Relaxed structures: Ge3SiO8

In Ge3SiO8, every Si atom was replaced by Ti, Sn or Hf. Each began in the structure of Ge3SiO8, and the atoms and the lattice relaxed within its symmetry.

Ge3SiO8 (P2/m), relaxed in LDA (GPAW):
{"group": "P2/m", "cell": {"a": 4.331, "b": 2.826, "c": 8.684, "beta": 90.31}, "sites": [["Ge", "1c", 0, 0, 0.5], ["Ge", "2n", 0.4993, 0.5, 0.243], ["O", "2m", 0.2942, 0, 0.1444], ["O", "2m", 0.3065, 0, 0.6574], ["O", "2n", 0.1857, 0.5, 0.9086], ["O", "2n", 0.1962, 0.5, 0.4012], ["Si", "1a", 0, 0, 0]]}

Ge3TiO8 (P2/m), relaxed in LDA (GPAW):
{"group": "P2/m", "cell": {"a": 4.444, "b": 2.876, "c": 8.89, "beta": 90.09}, "sites": [["Ge", "1c", 0, 0, 0.5], ["Ge", "2n", 0.4996, 0.5, 0.745], ["O", "2m", 0.3073, 0, 0.8413], ["O", "2m", 0.3074, 0, 0.3519], ["O", "2n", 0.1906, 0.5, 0.5972], ["O", "2n", 0.2022, 0.5, 0.1005], ["Ti", "1a", 0, 0, 0]]}

Ge3SnO8 (P2/m), relaxed in LDA (GPAW):
{"group": "P2/m", "cell": {"a": 4.461, "b": 2.953, "c": 8.963, "beta": 90.34}, "sites": [["Ge", "1c", 0, 0, 0.5], ["Ge", "2n", 0.4993, 0.5, 0.2608], ["O", "2m", 0.3044, 0, 0.3543], ["O", "2m", 0.3146, 0, 0.8334], ["O", "2n", 0.1919, 0.5, 0.5944], ["O", "2n", 0.2113, 0.5, 0.1064], ["Sn", "1a", 0, 0, 0]]}

Ge3HfO8 (P2/m), relaxed in LDA (GPAW):
{"group": "P2/m", "cell": {"a": 4.49, "b": 2.952, "c": 9.018, "beta": 90.26}, "sites": [["Ge", "1c", 0, 0, 0.5], ["Ge", "2n", 0.4999, 0.5, 0.7366], ["Hf", "1a", 0, 0, 0], ["O", "2m", 0.3074, 0, 0.3575], ["O", "2m", 0.3123, 0, 0.8312], ["O", "2n", 0.1881, 0.5, 0.5953], ["O", "2n", 0.2154, 0.5, 0.1088]]}

Ge3TiO8 (P2/m), held on the lattice of Ge3SiO8, relaxed in r2SCAN (VASP):
{"group": "P2/m", "cell": {"a": 4.353, "b": 2.827, "c": 8.727, "beta": 90.36}, "sites": [["Ge", "1c", 0, 0, 0.5], ["Ge", "2n", 0.4993, 0.5, 0.2558], ["O", "2m", 0.305, 0, 0.6472], ["O", "2m", 0.3052, 0, 0.1594], ["O", "2n", 0.1929, 0.5, 0.4025], ["O", "2n", 0.2071, 0.5, 0.8982], ["Ti", "1a", 0, 0, 0]]}

Ge3TiO8 (P2/m), held on the lattice of Ge3SiO8, relaxed in LDA (GPAW):
{"group": "P2/m", "cell": {"a": 4.331, "b": 2.826, "c": 8.685, "beta": 90.31}, "sites": [["Ge", "1c", 0, 0, 0.5], ["Ge", "2n", 0.4993, 0.5, 0.2551], ["O", "2m", 0.3034, 0, 0.1588], ["O", "2m", 0.3057, 0, 0.6475], ["O", "2n", 0.1923, 0.5, 0.4021], ["O", "2n", 0.2066, 0.5, 0.8994], ["Ti", "1a", 0, 0, 0]]}
